Relaxed structures: TiTaCN

Films of TiTaCN with (11-20) faces were cut to different thicknesses. Each has the bulk's composition, and bare surfaces. The in-plane lattice was held at the bulk's, and all atoms relaxed.

TiTaCN (R3m), relaxed in PBEsol:
{"group": "R3m", "cell": {"a": 3.065, "c": 15.059}, "sites": [["C", "3a", 0, 0, 0.0023], ["N", "3a", 0, 0, 0.4988], ["Ta", "3a", 0, 0, 0.2525], ["Ti", "3a", 0, 0, 0.7464]]}

The (11-20) surface of TiTaCN (R3m), 4.6 Å film, relaxed in PBEsol:
12
Lattice="5.3222 -0.0001 0 -1.7648 5.0065 0 0 0 16.0647" pbc="T T F"
C 4.399 2.547 6.441
N 0.886 5 6.57
Ti 0.984 1.207 6.672
Ta 2.607 3.761 6.654
Ta 3.606 1.299 8.032
N 1.754 2.489 8.032
Ti -0.021 3.727 8.032
C -1.735 5.003 8.032
Ti 0.984 1.207 9.393
Ta 2.607 3.761 9.411
N 0.886 5 9.495
C 4.399 2.547 9.624

The (11-20) surface of TiTaCN (R3m), 6.1 Å film, relaxed in PBEsol:
16
Lattice="5.3222 -0.0001 0 -1.7648 5.0065 0 0 0 17.5971" pbc="T T F"
C 4.402 2.55 6.464
N 0.895 4.983 6.575
Ti 0.952 1.232 6.692
Ta 2.631 3.753 6.673
C 0.032 0.007 7.995
Ta 3.595 1.267 7.956
N 1.758 2.493 7.998
Ti -0.035 3.741 7.961
Ti 0.847 1.238 9.636
C -0.851 2.51 9.602
Ta 2.712 3.77 9.641
N 0.876 4.996 9.599
Ta 3.513 1.25 10.925
Ti 0.07 3.735 10.905
N 1.778 2.48 11.023
C 5.284 0.046 11.133

The (11-20) surface of TiTaCN (R3m), 7.7 Å film, relaxed in PBEsol:
20
Lattice="5.3222 -0.0001 0 -1.7648 5.0065 0 0 0 19.1294" pbc="T T F"
C 4.412 2.547 6.467
N 0.887 4.985 6.568
Ti 0.96 1.236 6.702
Ta 2.617 3.76 6.677
Ta 3.597 1.273 7.925
Ti -0.029 3.743 7.943
N 1.756 2.494 8.028
C -1.735 5.006 8.003
N 2.651 0.008 9.565
Ti 0.846 1.238 9.565
C -0.858 2.501 9.565
Ta 2.696 3.738 9.565
N 1.756 2.494 11.101
C -1.735 5.006 11.126
Ta 3.597 1.273 11.204
Ti -0.029 3.743 11.186
Ti 0.96 1.236 12.427
Ta 2.617 3.76 12.452
N 0.887 4.985 12.562
C 4.412 2.547 12.663

The (11-20) surface of TiTaCN (R3m), 9.2 Å film, relaxed in PBEsol:
24
Lattice="5.3222 -0.0001 0 -1.7648 5.0065 0 0 0 20.6618" pbc="T T F"
C 4.417 2.545 6.461
N 0.891 4.987 6.572
Ti 0.955 1.234 6.688
Ta 2.623 3.761 6.672
Ta 3.597 1.28 7.93
C 0.033 0.011 8.007
N 1.749 2.483 8.022
Ti -0.029 3.744 7.951
Ta 2.694 3.75 9.539
Ti 0.844 1.239 9.553
C -0.859 2.507 9.566
N 0.885 5.001 9.583
C 0.023 0.004 11.096
Ta 3.577 1.246 11.122
N 1.768 2.498 11.079
Ti -0.038 3.742 11.109
N 0.867 4.987 12.64
Ti 0.854 1.241 12.711
C -0.849 2.514 12.655
Ta 2.715 3.783 12.732
Ta 3.505 1.258 13.99
Ti 0.073 3.737 13.973
N 1.773 2.484 14.09
C 5.299 0.042 14.2
